Relaxed structures: Y2RhZn6

Films of Y2RhZn6 with (11-20) faces were cut to different thicknesses. Each has the bulk's composition, and bare surfaces. Indices refer to the conventional cell of the ordered crystal (P-3m1). The in-plane lattice was held at the bulk's, and all atoms relaxed.

Y2RhZn6 (P-3m1), relaxed in PBEsol:
{"group": "P-3m1", "cell": {"a": 5.577, "c": 5.673}, "sites": [["Rh", "1a", 0, 0, 0], ["Y", "2d", "1/3", "2/3", 0.1493], ["Zn", "6i", 0.177, 0.354, 0.6679]]}

The (11-20) surface of Y2RhZn6 (P-3m1), 5.6 Å film, relaxed in r2SCAN:
18
Lattice="5.7231 0 0 0 9.7298 0 0 0 18.3985" pbc="T T F"
Zn 1.975 0.921 6.491
Zn 3.749 8.809 6.491
Zn 1.778 3.24 7.686
Zn 3.946 6.49 7.686
Y 4.891 1.623 7.756
Y 0.832 8.107 7.756
Rh 0 4.865 8.532
Zn 2.108 0.998 9.101
Zn 3.615 8.732 9.101
Zn 3.615 3.867 9.298
Zn 2.108 5.863 9.298
Rh 0 0 9.866
Y 0.832 3.242 10.642
Y 4.891 6.487 10.642
Zn 3.946 1.625 10.712
Zn 1.778 8.105 10.712
Zn 3.749 3.944 11.907
Zn 1.975 5.786 11.907

The (11-20) surface of Y2RhZn6 (P-3m1), 5.6 Å film, relaxed in PBEsol:
18
Lattice="5.6763 0 0 0 9.6564 0 0 0 18.3985" pbc="T T F"
Zn 1.944 0.911 6.489
Zn 3.732 8.745 6.489
Zn 1.765 3.234 7.674
Zn 3.912 6.423 7.674
Y 4.852 1.611 7.777
Y 0.824 8.046 7.777
Rh 0 4.828 8.545
Zn 2.1 1.009 9.081
Zn 3.576 8.647 9.081
Zn 3.576 3.819 9.318
Zn 2.1 5.838 9.318
Rh 0 0 9.853
Y 0.824 3.217 10.622
Y 4.852 6.439 10.622
Zn 3.912 1.594 10.725
Zn 1.765 8.062 10.725
Zn 3.732 3.917 11.909
Zn 1.944 5.739 11.909

The (11-20) surface of Y2RhZn6 (P-3m1), 8.4 Å film, relaxed in r2SCAN:
27
Lattice="5.7231 0 0 0 9.7298 0 0 0 21.1836" pbc="T T F"
Zn 2.003 0.902 6.572
Zn 3.72 8.828 6.572
Y 4.873 1.691 7.686
Zn 1.824 3.205 7.665
Zn 3.899 6.525 7.665
Y 0.85 8.039 7.686
Rh 0 4.865 8.35
Zn 1.866 0.801 9.137
Zn 3.857 8.929 9.137
Zn 3.656 3.901 9.284
Zn 2.067 5.829 9.284
Rh 0 0 10.592
Zn 3.807 1.673 10.592
Y 0.781 3.283 10.592
Y 4.942 6.446 10.592
Zn 1.916 8.057 10.592
Zn 3.656 3.901 11.9
Zn 2.067 5.829 11.9
Zn 1.866 0.801 12.047
Zn 3.857 8.929 12.047
Rh 0 4.865 12.834
Y 4.873 1.691 13.498
Zn 1.824 3.205 13.519
Zn 3.899 6.525 13.519
Y 0.85 8.039 13.498
Zn 2.003 0.902 14.611
Zn 3.72 8.828 14.611

The (11-20) surface of Y2RhZn6 (P-3m1), 8.4 Å film, relaxed in PBEsol:
27
Lattice="5.6763 0 0 0 9.6564 0 0 0 21.1836" pbc="T T F"
Zn 1.963 0.885 6.576
Zn 3.713 8.772 6.576
Y 4.829 1.673 7.724
Zn 1.802 3.182 7.675
Zn 3.874 6.475 7.675
Y 0.847 7.983 7.724
Rh 0 4.828 8.364
Zn 1.855 0.81 9.134
Zn 3.821 8.847 9.134
Zn 3.619 3.862 9.298
Zn 2.057 5.795 9.298
Rh 0 0 10.592
Zn 3.778 1.653 10.592
Y 0.772 3.259 10.592
Y 4.904 6.397 10.592
Zn 1.899 8.004 10.592
Zn 3.619 3.862 11.885
Zn 2.057 5.795 11.885
Zn 1.855 0.81 12.049
Zn 3.821 8.847 12.049
Rh 0 4.828 12.82
Y 4.829 1.673 13.459
Zn 1.802 3.182 13.509
Zn 3.874 6.475 13.509
Y 0.847 7.983 13.459
Zn 1.963 0.885 14.608
Zn 3.713 8.772 14.608

The (11-20) surface of Y2RhZn6 (P-3m1), 11.1 Å film, relaxed in r2SCAN:
36
Lattice="5.7231 0 0 0 9.7298 0 0 0 23.9688" pbc="T T F"
Zn 1.975 0.892 6.597
Zn 3.748 8.838 6.597
Y 4.865 1.729 7.64
Y 0.858 8.001 7.64
Zn 1.862 3.224 7.652
Zn 3.861 6.505 7.652
Rh 0 4.865 8.287
Zn 1.827 0.761 9.15
Zn 3.896 8.969 9.15
Zn 3.692 3.923 9.294
Zn 2.031 5.807 9.294
Zn 3.837 1.697 10.528
Zn 1.887 8.033 10.528
Y 0.816 3.265 10.554
Y 4.908 6.465 10.554
Rh 0 0 10.686
Zn 3.773 3.97 11.914
Zn 1.95 5.76 11.914
Zn 1.95 0.895 12.055
Zn 3.773 8.835 12.055
Rh 0 4.865 13.283
Y 4.908 1.6 13.415
Zn 1.887 3.168 13.44
Zn 3.837 6.562 13.44
Y 0.816 8.13 13.415
Zn 2.031 0.942 14.675
Zn 3.692 8.788 14.675
Zn 3.896 4.104 14.819
Zn 1.827 5.626 14.819
Rh 0 0 15.682
Zn 3.861 1.64 16.317
Y 0.858 3.136 16.329
Y 4.865 6.594 16.329
Zn 1.862 8.089 16.317
Zn 3.748 3.973 17.372
Zn 1.975 5.757 17.372

The (11-20) surface of Y2RhZn6 (P-3m1), 11.1 Å film, relaxed in PBEsol:
36
Lattice="5.6763 0 0 0 9.6564 0 0 0 23.9688" pbc="T T F"
Zn 1.933 0.873 6.602
Zn 3.744 8.783 6.602
Y 4.82 1.706 7.699
Zn 1.842 3.201 7.675
Zn 3.834 6.456 7.675
Y 0.857 7.951 7.699
Rh 0 4.828 8.311
Zn 1.828 0.782 9.153
Zn 3.849 8.874 9.153
Zn 3.654 3.885 9.323
Zn 2.023 5.771 9.323
Zn 3.805 1.685 10.555
Y 0.805 3.241 10.561
Y 4.871 6.416 10.561
Zn 1.871 7.972 10.555
Rh 0 0 10.669
Zn 3.754 3.943 11.916
Zn 1.922 5.713 11.916
Zn 1.922 0.885 12.053
Zn 3.754 8.772 12.053
Rh 0 4.828 13.3
Y 4.871 1.587 13.408
Zn 1.871 3.143 13.414
Zn 3.805 6.513 13.414
Y 0.805 8.069 13.408
Zn 2.023 0.943 14.646
Zn 3.654 8.714 14.646
Zn 3.849 4.046 14.815
Zn 1.828 5.611 14.815
Rh 0 0 15.658
Zn 3.834 1.627 16.294
Y 0.857 3.123 16.27
Y 4.82 6.534 16.27
Zn 1.842 8.029 16.294
Zn 3.744 3.955 17.367
Zn 1.933 5.701 17.367
